Relaxed structures: TaSi3C3Sn

One point defect at a time was put into TaSi3C3Sn: Sn vacancy; Sn interstitial. The perfect cell has 32 atoms. Its lattice was held, and the atoms relaxed.

TaSi3C3Sn (Pmm2), relaxed in PBE (VASP):
{"group": "Pmm2", "cell": {"a": 3.053, "b": 7.79, "c": 5.006}, "sites": [["C", "1a", 0, 0, 0.0085], ["C", "2h", 0.5, 0.0992, 0.4688], ["Si", "1c", 0.5, 0, 0.8074], ["Si", "2g", 0, 0.1826, 0.274], ["Sn", "1d", 0.5, 0.5, 0.5983], ["Ta", "1b", 0, 0.5, 0.1003]]}

A neutral Sn vacancy in TaSi3C3Sn (Pmm2), 32-atom cell, relaxed in PBE (VASP):
{"group": "Fmm2", "cell": {"a": 12.212, "b": 15.58, "c": 10.012}, "sites": [["C", "8c", 0, 0.1983, 0.6381], ["C", "8c", 0, 0.2008, 0.1407], ["C", "16e", 0.1249, 0.2489, 0.8697], ["C", "16e", 0.2498, 0.2002, 0.6392], ["Si", "8b", 0.25, 0.25, 0.4702], ["Si", "8c", 0, 0.2494, 0.4712], ["Si", "16e", 0.125, 0.1576, 0.7358], ["Si", "16e", 0.1253, 0.1594, 0.2374], ["Sn", "4a", 0, 0, 0.0788], ["Sn", "8d", 0.2381, 0, 0.5793], ["Ta", "8d", 0.1335, 0, 0.3271], ["Ta", "8d", 0.1374, 0, 0.831]]}

A neutral Sn interstitial in TaSi3C3Sn (Pmm2), 32-atom cell, relaxed in PBE (VASP):
33
Lattice="6.1059 5.0058 0 -6.1059 5.0058 0 0 5.0058 7.7899" pbc="T T T"
Si -1.507 3.961 0.049
Si 4.56 3.961 0.049
C 0.053 4.957 0.01
C 3 4.957 0.01
Si -4.579 3.991 0.122
C -3.042 4.973 0.083
C -0.011 9.979 0.083
C 1.526 2.206 0.88
C -1.486 2.283 0.893
C -1.567 7.289 0.893
C 1.526 7.325 0.892
Si -0.004 1.286 1.531
Si -3.049 6.292 1.531
Si -0.029 6.435 1.484
Si 3.082 6.435 1.484
Sn 1.526 4.114 1.836
Sn 1.526 7.968 3.807
Sn -1.571 8.014 3.939
Sn 4.624 8.014 3.939
Ta 0.014 5.485 3.959
Ta 3.039 5.485 3.959
Ta -3.083 5.449 4.064
Ta 0.03 10.455 4.064
Sn -4.579 7.976 4.619
Si 0.012 6.348 6.471
Si -3.065 11.354 6.471
Si -0.053 11.406 6.479
Si 3.106 11.406 6.479
Si 1.526 9.198 6.761
C 1.526 12.312 7.035
C -1.493 7.29 7.08
C 1.526 7.336 7.128
C -1.56 12.296 7.08
